Rb4O8ICl3 (Imm2)

Rb4O8ICl3 was derived from RbO2Cl (Cmcm) by replacing 25% of the Cl by I in an ordered pattern.

How was it computed?
HSE06: hybrid DFT (VASP), gave the structure
r2SCAN: meta-GGA DFT (VASP), relaxed for itself
MACE-MPA-0: machine-learned potential, relaxed for itself

Computing times, on virtual CPUs of a shared AMD EPYC server
Method | k-points | One run
HSE06 (VASP) | 2×2×2 | 6.2 min on 8 CPUs
r2SCAN (VASP) | 5×5×5 | 3.3 min on 8 CPUs
MACE-MPA-0 | n/a | under 1 s on 1 CPU
One run is the wall time to compute the 16-atom cell from scratch, at fixed geometry with those k-points, plus any analysis of its bands, orbitals and charges, which differs between methods. Semilocal runs correct the energies, forces and stresses of HSE06 (VASP) for a coarse k-mesh, and a single run's time leaves them out.

Spin-orbit coupling is left out of the properties listed below, though the crystal holds I. The formation energy's elemental references include the I2 molecule. The HSE06 k-mesh is coarse, which can put its gap about 0.1 eV off.

What does the calculation predict?
Method | Band gap (eV) | Formation energy (eV/atom) | Volume per atom (Å³) | Bulk modulus (GPa)
HSE06 | 3.24 | −0.725 | 21.47 | n/a
r2SCAN | 1.93 | −0.840 | 20.51 | n/a
MACE-MPA-0 | n/a | −0.893 | 22.34 | 17

In HSE06 the gap is nearly direct in this ordered cell; the valence edge is mainly O p and Cl p; the conduction edge is mainly I p and O p.

What is known of its stability?
At 0 K, MACE-MPA-0 finds no imaginary vibration in a supercell of 64 atoms. Its HSE06 energy of mixing from RbO2Cl and RbO2I in the Cmcm structure is +8 meV/atom.

Where are the atoms?
The crystal is orthorhombic (Imm2). Its primitive cell in POSCAR format:
Rb4O8ICl3
1.0
6.4722 0 0
0 -6.6717 0
-3.2361 3.3358 -7.9564
O I Cl Rb
8 1 3 4
Direct
0.3435 0.801 0.25
0.8211 0.3001 0.25
0.1785 0.7059 0.7474
0.6812 0.2086 0.7526
0.5688 0.7059 0.7474
0.0715 0.2086 0.7526
0.9065 0.801 0.25
0.4289 0.3001 0.25
0.125 0.6215 0.25
0.625 0.1652 0.25
0.3763 0.8436 0.7525
0.8737 0.3411 0.7475
0.7524 0.7649 0.5048
0.2505 0.2368 0.5011
0.9995 0.9857 0.9989
0.4976 0.51 0.9952